Relaxed structures: Rb2RuCl5Br

Films of Rb2RuCl5Br with (100) faces were cut to different thicknesses. Each has the bulk's composition, and bare surfaces. Indices refer to the conventional cell of the ordered crystal (I4mm). On the cubic axes of the simpler crystal in which Cl and Br aren't told apart, (100) is of the type {110}. The in-plane lattice was held at the bulk's, and all atoms relaxed.

Rb2RuCl5Br (I4mm), spin-polarized, relaxed in PBEsol:
{"group": "I4mm", "cell": {"a": 7.042, "c": 9.832}, "sites": [["Br", "2a", 0, 0, 0.9998], ["Cl", "2a", 0, 0, 0.4867], ["Cl", "8c", 0.233, 0.233, 0.2497], ["Rb", "4b", 0, 0.5, 0.0001], ["Ru", "2a", 0, 0, 0.25]]}

The (100) surface of Rb2RuCl5Br (I4mm), 3.5 Å film, spin-polarized, relaxed in r2SCAN:
9
Lattice="7.1044 0 0 0 10.079 0 0 0 16.2818" pbc="T T F"
Cl 1.901 2.518 6.48
Cl 5.203 2.518 6.48
Cl 3.552 0.16 8.141
Rb 0 0.406 8.141
Ru 3.552 2.521 8.141
Rb 0 4.627 8.141
Br 3.552 5.036 8.141
Cl 1.901 2.518 9.802
Cl 5.203 2.518 9.802

The (100) surface of Rb2RuCl5Br (I4mm), 3.5 Å film, spin-polarized, relaxed in PBEsol:
9
Lattice="7.0421 0 0 0 9.8316 0 0 0 16.2818" pbc="T T F"
Cl 1.878 2.456 6.496
Cl 5.164 2.456 6.496
Cl 3.521 0.13 8.141
Rb 0 0.401 8.141
Ru 3.521 2.458 8.141
Rb 0 4.51 8.141
Br 3.521 4.937 8.141
Cl 1.878 2.456 9.786
Cl 5.164 2.456 9.786

The (100) surface of Rb2RuCl5Br (I4mm), 7.0 Å film, spin-polarized, relaxed in r2SCAN:
18
Lattice="7.1044 0 0 0 10.079 0 0 0 19.8029" pbc="T T F"
Cl 1.867 2.463 6.544
Cl 5.238 2.463 6.544
Br 3.552 5.018 8.006
Ru 3.552 2.518 8.122
Cl 3.552 0.16 8.201
Rb 0 0.207 8.312
Rb 0 4.856 8.288
Cl 1.936 2.569 9.857
Cl 5.168 2.569 9.857
Cl 1.616 7.608 9.946
Cl 5.488 7.608 9.946
Rb 3.552 5.246 11.491
Rb 3.552 9.896 11.515
Cl 0 5.199 11.602
Ru 0 7.558 11.681
Br 0 10.057 11.797
Cl 1.685 7.502 13.259
Cl 5.419 7.502 13.259

The (100) surface of Rb2RuCl5Br (I4mm), 7.0 Å film, spin-polarized, relaxed in PBEsol:
18
Lattice="7.0421 0 0 0 9.8316 0 0 0 19.8029" pbc="T T F"
Cl 1.843 2.413 6.618
Cl 5.199 2.413 6.618
Br 3.521 4.924 8.064
Cl 3.521 0.13 8.229
Ru 3.521 2.458 8.191
Rb 0 0.203 8.315
Rb 0 4.724 8.3
Cl 1.915 2.499 9.899
Cl 5.127 2.499 9.899
Cl 1.606 7.415 9.904
Cl 5.437 7.415 9.904
Rb 3.521 5.119 11.488
Rb 3.521 9.639 11.502
Cl 0 5.046 11.574
Ru 0 7.374 11.612
Br 0 0.008 11.738
Cl 1.678 7.328 13.185
Cl 5.364 7.328 13.185

The (100) surface of Rb2RuCl5Br (I4mm), 10.6 Å film, spin-polarized, relaxed in r2SCAN:
27
Lattice="7.1044 0 0 0 10.079 0 0 0 23.3239" pbc="T T F"
Cl 1.875 2.468 6.484
Cl 5.23 2.468 6.484
Br 3.552 5.018 8.009
Ru 3.552 2.518 8.074
Rb 0 0.21 8.216
Cl 3.552 0.158 8.189
Rb 0 4.841 8.276
Cl 1.923 2.565 9.79
Cl 5.181 2.565 9.79
Cl 1.649 7.558 10.005
Cl 5.455 7.558 10.005
Rb 3.552 0.049 11.662
Rb 3.552 5.042 11.662
Cl 0 5.192 11.662
Ru 0 7.557 11.662
Br 0 10.051 11.662
Cl 1.649 7.558 13.318
Cl 5.455 7.558 13.318
Cl 1.923 2.565 13.534
Cl 5.181 2.565 13.534
Rb 0 4.841 15.048
Rb 0 0.21 15.108
Cl 3.552 0.158 15.135
Ru 3.552 2.518 15.25
Br 3.552 5.018 15.315
Cl 1.875 2.468 16.84
Cl 5.23 2.468 16.84

The (100) surface of Rb2RuCl5Br (I4mm), 10.6 Å film, spin-polarized, relaxed in PBEsol:
27
Lattice="7.0421 0 0 0 9.8316 0 0 0 23.3239" pbc="T T F"
Cl 1.849 2.416 6.562
Cl 5.193 2.416 6.562
Ru 3.521 2.457 8.142
Br 3.521 4.921 8.067
Cl 3.521 0.131 8.216
Rb 0 0.186 8.263
Rb 0 4.736 8.334
Cl 1.903 2.493 9.83
Cl 5.139 2.493 9.83
Cl 1.632 7.375 10.005
Cl 5.41 7.375 10.005
Br 0 0.005 11.662
Cl 0 5.041 11.662
Rb 3.521 4.958 11.662
Ru 0 7.374 11.662
Rb 3.521 9.824 11.662
Cl 1.632 7.375 13.319
Cl 5.41 7.375 13.319
Cl 1.903 2.493 13.494
Cl 5.139 2.493 13.494
Rb 0 4.736 14.989
Cl 3.521 0.131 15.108
Rb 0 0.186 15.061
Ru 3.521 2.457 15.182
Br 3.521 4.921 15.257
Cl 1.849 2.416 16.762
Cl 5.193 2.416 16.762

The (100) surface of Rb2RuCl5Br (I4mm), 14.1 Å film, spin-polarized, relaxed in r2SCAN:
36
Lattice="7.1044 0 0 0 10.079 0 0 0 26.8449" pbc="T T F"
Cl 1.873 2.458 6.47
Cl 5.231 2.458 6.47
Br 3.552 5.012 7.978
Ru 3.552 2.513 8.057
Rb 0 0.202 8.205
Cl 3.552 0.155 8.175
Rb 0 4.841 8.259
Cl 1.924 2.564 9.776
Cl 5.18 2.564 9.776
Cl 1.634 7.562 9.942
Cl 5.471 7.562 9.942
Rb 3.552 0.032 11.643
Rb 3.552 5.049 11.604
Cl 0 5.197 11.649
Ru 0 7.562 11.618
Br 0 10.056 11.654
Cl 1.654 7.567 13.263
Cl 5.45 7.567 13.263
Cl 1.898 2.527 13.582
Cl 5.206 2.527 13.582
Rb 0 0.01 15.241
Cl 3.552 0.158 15.196
Ru 3.552 2.523 15.227
Br 3.552 5.016 15.19
Rb 0 5.072 15.202
Cl 1.918 2.523 16.903
Cl 5.186 2.523 16.903
Cl 1.628 7.604 17.069
Cl 5.476 7.604 17.069
Rb 3.552 5.241 18.64
Rb 3.552 9.881 18.586
Cl 0 5.195 18.67
Ru 0 7.552 18.787
Br 0 10.051 18.867
Cl 1.679 7.497 20.375
Cl 5.426 7.497 20.375

The (100) surface of Rb2RuCl5Br (I4mm), 14.1 Å film, spin-polarized, relaxed in PBEsol:
36
Lattice="7.0421 0 0 0 9.8316 0 0 0 26.8449" pbc="T T F"
Cl 1.85 2.409 6.578
Cl 5.192 2.409 6.578
Br 3.521 4.916 8.074
Cl 3.521 0.128 8.235
Ru 3.521 2.452 8.161
Rb 0 0.181 8.269
Rb 0 4.73 8.328
Cl 1.903 2.492 9.847
Cl 5.139 2.492 9.847
Cl 1.627 7.38 9.961
Cl 5.415 7.38 9.961
Rb 3.521 4.941 11.647
Ru 0 7.378 11.623
Br 0 0.008 11.663
Rb 3.521 0.003 11.695
Cl 0 5.046 11.653
Cl 1.646 7.379 13.257
Cl 5.396 7.379 13.257
Cl 1.875 2.463 13.588
Cl 5.167 2.463 13.588
Rb 0 0.025 15.198
Cl 3.521 0.131 15.191
Ru 3.521 2.462 15.222
Rb 0 4.919 15.15
Br 3.521 4.924 15.182
Cl 1.894 2.464 16.884
Cl 5.148 2.464 16.884
Cl 1.618 7.408 16.998
Cl 5.424 7.408 16.998
Rb 3.521 9.646 18.517
Cl 0 5.044 18.61
Rb 3.521 5.097 18.576
Ru 0 7.368 18.684
Br 0 0 18.771
Cl 1.671 7.325 20.267
Cl 5.371 7.325 20.267
